Relaxed structures: BaLi2Ga

Superlattices of BaLi2Ga and BaAg2Ga were built with (10-10) interfaces. Each has n planes of Li and then n of Ag, and n was varied. Each stands free: its atoms and lattice relaxed, so the two kinds of layer share one in-plane lattice. The two pure crystals are given unstrained, in the same structure.

BaLi2Ga (R-3m), relaxed in PBEsol (VASP):
{"group": "R-3m", "cell": {"a": 4.658, "c": 16.558}, "sites": [["Ba", "3a", 0, 0, 0], ["Ga", "3b", 0, 0, 0.5], ["Li", "6c", 0, 0, 0.1951]]}

BaLiAgGa (P2/m), 1 + 1 superlattice, relaxed in PBEsol (VASP):
{"group": "P2/m", "cell": {"a": 6.181, "b": 4.522, "c": 7.85, "beta": 111.96}, "sites": [["Ag", "2m", 0.38, 0, 0.8027], ["Ba", "1a", 0, 0, 0], ["Ba", "1h", 0.5, 0.5, 0.5], ["Ga", "1c", 0, 0, 0.5], ["Ga", "1e", 0.5, 0.5, 0], ["Li", "2n", 0.1208, 0.5, 0.693]]}

BaLiAgGa (P21/m), 2 + 2 superlattice, relaxed in PBEsol (VASP):
{"group": "P2_1/m", "cell": {"a": 7.768, "b": 4.563, "c": 11.99, "beta": 104.97}, "sites": [["Ag", "2e", 0.2529, 0.75, 0.8128], ["Ag", "2e", 0.4878, 0.75, 0.4277], ["Ba", "2e", 0.14, 0.25, 0.3695], ["Ba", "2e", 0.3873, 0.75, 0.1186], ["Ga", "2e", 0.138, 0.25, 0.8798], ["Ga", "2e", 0.4039, 0.75, 0.6387], ["Li", "2e", 0.0046, 0.25, 0.0682], ["Li", "2e", 0.245, 0.25, 0.6823]]}

BaAg2Ga (R-3m), relaxed in PBEsol (VASP):
{"group": "R-3m", "cell": {"a": 4.578, "c": 16.903}, "sites": [["Ag", "6c", 0, 0, 0.1962], ["Ba", "3a", 0, 0, 0], ["Ga", "3b", 0, 0, 0.5]]}
